Orthorhombic ScNbRu from first principles

This crystal was derived from Hf2Ru (P4/mmm) by making a 1 + 1 superlattice of Hf and Sc (110) planes, then replacing Hf by Nb.

VASP relaxed the cell in r2SCAN, with PBE PAW potentials (Sc_sv, Nb_sv, Ru_pv), a 450 eV cutoff, Gaussian smearing of 0.1 eV. A copy was also relaxed with PBEsol (Quantum ESPRESSO) and the machine-learned potential PET-OMat-S.

Computing times, on virtual CPUs of a shared Intel Xeon server
Method | k-points | One run
r2SCAN (VASP) | 7×7×3 | not given
PBEsol (Quantum ESPRESSO) | 7×7×3 | 5.5 min on 8 CPUs
r2SCAN-L (VASP) | 7×7×3 | not given
PET-OMat-S | n/a | under 1 s on 1 CPU
One run is the wall time to compute the 12-atom cell from scratch, at fixed geometry with those k-points, plus any analysis of its bands, orbitals and charges, which differs between methods.

The density of states is a broadened average over interpolated bands, and can be 20% or more from the value at the Fermi level itself.

The crystal is orthorhombic (Pmmm). Its primitive cell in JSON:
{"lattice_angstrom": [[0.0, 4.4649, 0.0], [4.5799, 0.0, 0.0], [0.0, 0.0, -10.137]], "species": ["Ru", "Ru", "Ru", "Ru", "Sc", "Sc", "Sc", "Sc", "Nb", "Nb", "Nb", "Nb"], "fractional": [[0.5, 0.0, 0.8434], [0.0, 0.5, 0.8456], [0.5, 0.0, 0.1566], [0.0, 0.5, 0.1544], [0.0, 0.0, 0.0], [0.5, 0.0, 0.5], [0.0, 0.0, 0.6936], [0.0, 0.0, 0.3064], [0.5, 0.5, 0.0], [0.0, 0.5, 0.5], [0.5, 0.5, 0.6864], [0.5, 0.5, 0.3136]]}

At 0 K, PET-OMat-S finds no imaginary vibration in a supercell of 48 atoms.

Property | r2SCAN | PBEsol | PET-OMat-S
Formation energy (eV/atom) | −0.309 | −0.259 | −0.266
Volume per atom (Å³) | 17.27 | 16.71 | 17.50
Bulk modulus (GPa) | n/a | n/a | 145
Density of states within 0.4 eV of E_F (states/eV per atom) | 0.76 | 0.80 | n/a

It has no band gap in r2SCAN, and the states at the Fermi level are mainly Nb d and Sc d.